Relaxed structures: Si4GeSn3

A uniaxial stress strained Si4GeSn3 along [100]. Positive strain is tensile. Indices refer to the conventional cell of the ordered crystal (Cm). On the cubic axes of the simpler crystal in which Si and Sn aren't told apart, [100] is of the type <110>. The atoms and the rest of the lattice relaxed, so that the only stress is the imposed one.

Si4GeSn3 (Cm), relaxed in r2SCAN (VASP):
{"group": "Cm", "cell": {"a": 8.339, "b": 8.275, "c": 5.918, "beta": 90.16}, "sites": [["Ge", "2a", 0.0114, 0, 0.0088], ["Si", "2a", 0.2529, 0, 0.7711], ["Si", "2a", 0.488, 0, 0.0105], ["Si", "4b", 0.0001, 0.2529, 0.23], ["Sn", "2a", 0.2462, 0.5, 0.7724], ["Sn", "4b", 0.2506, 0.2404, 0.4886]]}

Si4GeSn3 (Cm), relaxed in PBEsol (VASP):
{"group": "Cm", "cell": {"a": 8.322, "b": 8.252, "c": 5.899, "beta": 90.18}, "sites": [["Ge", "2a", 0.0113, 0, 0.0088], ["Si", "2a", 0.2526, 0, 0.7711], ["Si", "2a", 0.4876, 0, 0.0108], ["Si", "4b", 0.0004, 0.2528, 0.2298], ["Sn", "2a", 0.2458, 0.5, 0.773], ["Sn", "4b", 0.251, 0.2403, 0.4883]]}

Si4GeSn3 (Cm), -2% uniaxial strain along [100], relaxed in r2SCAN (VASP):
{"group": "Cm", "cell": {"a": 8.173, "b": 8.284, "c": 5.963, "beta": 90.16}, "sites": [["Ge", "2a", 0.0107, 0, 0.0106], ["Si", "2a", 0.2526, 0, 0.7715], ["Si", "2a", 0.4885, 0, 0.0113], ["Si", "4b", 0.0002, 0.2531, 0.2286], ["Sn", "2a", 0.2463, 0.5, 0.7688], ["Sn", "4b", 0.2507, 0.2393, 0.4903]]}

Si4GeSn3 (Cm), -2% uniaxial strain along [100], relaxed in PBEsol (VASP):
{"group": "Cm", "cell": {"a": 8.155, "b": 8.264, "c": 5.947, "beta": 90.19}, "sites": [["Ge", "2a", 0.0106, 0, 0.0107], ["Si", "2a", 0.2524, 0, 0.7716], ["Si", "2a", 0.4883, 0, 0.0118], ["Si", "4b", 0.0004, 0.253, 0.2283], ["Sn", "2a", 0.2459, 0.5, 0.7688], ["Sn", "4b", 0.251, 0.239, 0.4902]]}

Si4GeSn3 (Cm), -1% uniaxial strain along [100], relaxed in r2SCAN (VASP):
{"group": "Cm", "cell": {"a": 8.256, "b": 8.28, "c": 5.941, "beta": 90.16}, "sites": [["Ge", "2a", 0.0111, 0, 0.0097], ["Si", "2a", 0.2527, 0, 0.7713], ["Si", "2a", 0.4882, 0, 0.0109], ["Si", "4b", 0.0002, 0.253, 0.2293], ["Sn", "2a", 0.2463, 0.5, 0.7706], ["Sn", "4b", 0.2507, 0.2399, 0.4894]]}

Si4GeSn3 (Cm), -1% uniaxial strain along [100], relaxed in PBEsol (VASP):
{"group": "Cm", "cell": {"a": 8.239, "b": 8.257, "c": 5.924, "beta": 90.19}, "sites": [["Ge", "2a", 0.489, 0.5, 0.9904], ["Si", "2a", 0.0121, 0.5, 0.9887], ["Si", "2a", 0.2475, 0.5, 0.2287], ["Si", "4b", 0.4996, 0.2472, 0.7709], ["Sn", "2a", 0.2542, 0, 0.229], ["Sn", "4b", 0.249, 0.2603, 0.5107]]}

Si4GeSn3 (Cm), +1% uniaxial strain along [100], relaxed in r2SCAN (VASP):
{"group": "Cm", "cell": {"a": 8.423, "b": 8.272, "c": 5.894, "beta": 90.16}, "sites": [["Ge", "2a", 0.0115, 0, 0.008], ["Si", "2a", 0.2529, 0, 0.7711], ["Si", "2a", 0.4878, 0, 0.0101], ["Si", "4b", 0.0002, 0.2528, 0.2306], ["Sn", "2a", 0.2461, 0.5, 0.774], ["Sn", "4b", 0.2506, 0.2407, 0.4878]]}

Si4GeSn3 (Cm), +1% uniaxial strain along [100], relaxed in PBEsol (VASP):
{"group": "Cm", "cell": {"a": 8.405, "b": 8.246, "c": 5.874, "beta": 90.18}, "sites": [["Ge", "2a", 0.0116, 0, 0.0081], ["Si", "2a", 0.2527, 0, 0.7711], ["Si", "2a", 0.4874, 0, 0.0102], ["Si", "4b", 0.0003, 0.2528, 0.2305], ["Sn", "2a", 0.2458, 0.5, 0.7748], ["Sn", "4b", 0.2509, 0.2407, 0.4874]]}

Si4GeSn3 (Cm), +2% uniaxial strain along [100], relaxed in r2SCAN (VASP):
{"group": "Cm", "cell": {"a": 8.506, "b": 8.268, "c": 5.871, "beta": 90.16}, "sites": [["Ge", "2a", 0.0116, 0, 0.0073], ["Si", "2a", 0.253, 0, 0.7712], ["Si", "2a", 0.4877, 0, 0.0097], ["Si", "4b", 0.0002, 0.2528, 0.2313], ["Sn", "2a", 0.2461, 0.5, 0.7755], ["Sn", "4b", 0.2507, 0.241, 0.4869]]}

Si4GeSn3 (Cm), +2% uniaxial strain along [100], relaxed in PBEsol (VASP):
{"group": "Cm", "cell": {"a": 8.488, "b": 8.24, "c": 5.848, "beta": 90.18}, "sites": [["Ge", "2a", 0.0118, 0, 0.0074], ["Si", "2a", 0.2528, 0, 0.7712], ["Si", "2a", 0.4873, 0, 0.0096], ["Si", "4b", 0.0003, 0.2528, 0.2312], ["Sn", "2a", 0.2458, 0.5, 0.7767], ["Sn", "4b", 0.2509, 0.2412, 0.4864]]}

Si4GeSn3 (Cm), +2% uniaxial strain along [100], other dimensions held, relaxed in r2SCAN (VASP):
{"group": "Cm", "cell": {"a": 8.506, "b": 8.277, "c": 5.917, "beta": 90.16}, "sites": [["Ge", "2a", 0.0115, 0, 0.0074], ["Si", "2a", 0.253, 0, 0.7711], ["Si", "2a", 0.4878, 0, 0.0097], ["Si", "4b", 0.0002, 0.2528, 0.2313], ["Sn", "2a", 0.2461, 0.5, 0.775], ["Sn", "4b", 0.2507, 0.241, 0.4871]]}

Si4GeSn3 (Cm), +2% uniaxial strain along [100], other dimensions held, relaxed in PBEsol (VASP):
{"group": "Cm", "cell": {"a": 8.488, "b": 8.252, "c": 5.899, "beta": 90.19}, "sites": [["Ge", "2a", 0.0116, 0, 0.0075], ["Si", "2a", 0.2528, 0, 0.7712], ["Si", "2a", 0.4875, 0, 0.0096], ["Si", "4b", 0.0003, 0.2528, 0.2312], ["Sn", "2a", 0.2458, 0.5, 0.7759], ["Sn", "4b", 0.2508, 0.2411, 0.4867]]}
